Relaxed structures: Hf3ZrSe8

Sheets with different numbers of (100) layers were taken from layered Hf3ZrSe8, stacked as in the bulk. Indices refer to the conventional cell of the ordered crystal (P2/m). On the hexagonal axes of the simpler crystal in which Zr and Hf aren't told apart, (100) is of the type {0001}. Each sheet stands free in vacuum, and its atoms and in-plane lattice relaxed.

Hf3ZrSe8 (P2/m), relaxed in PBE+D3(BJ) (GPAW):
{"group": "P2/m", "cell": {"a": 6.068, "b": 3.726, "c": 12.881, "beta": 90.05}, "sites": [["Hf", "1b", 0, 0.5, 0], ["Hf", "2m", 0.0002, 0, 0.2498], ["Se", "2m", 0.2615, 0, 0.0831], ["Se", "2m", 0.2629, 0, 0.5845], ["Se", "2n", 0.2612, 0.5, 0.8334], ["Se", "2n", 0.2623, 0.5, 0.3324], ["Zr", "1f", 0, 0.5, 0.5]]}

A sheet of Hf3ZrSe8 (P2/m), 1 layer, relaxed in PBE+D3(BJ) (GPAW):
12
Lattice="3.7455 0 0 0 12.9318 0 0 0 16.1931" pbc="T T F"
Se 0 1.071 6.511
Se 1.873 4.297 6.506
Se 0 7.559 6.508
Se 1.873 10.775 6.516
Hf 1.873 0 8.097
Hf 0 3.229 8.092
Zr 1.873 6.466 8.097
Hf 0 9.703 8.102
Se 1.873 2.157 9.677
Se 0 5.373 9.685
Se 1.873 8.635 9.687
Se 0 11.861 9.682

A sheet of Hf3ZrSe8 (P2/m), 2 layers, relaxed in PBE+D3(BJ) (GPAW):
24
Lattice="3.7378 0 0 0 12.9043 0 0 0 22.2623" pbc="T T F"
Se 0 1.071 6.496
Se 1.869 4.291 6.496
Se 0 7.54 6.497
Se 1.869 10.752 6.499
Hf 1.869 0.001 8.084
Hf 0 3.223 8.082
Zr 1.869 6.454 8.095
Hf 0 9.682 8.088
Se 1.869 2.151 9.667
Se 0 5.362 9.681
Se 1.869 8.62 9.677
Se 0 11.836 9.669
Se 0 1.074 12.594
Se 1.869 4.289 12.585
Se 0 7.548 12.581
Se 1.869 10.758 12.596
Hf 1.869 0.004 14.178
Hf 0 3.227 14.175
Zr 1.869 6.455 14.168
Hf 0 9.686 14.18
Se 1.869 2.157 15.763
Se 0 5.369 15.765
Se 1.869 8.619 15.766
Se 0 11.838 15.766
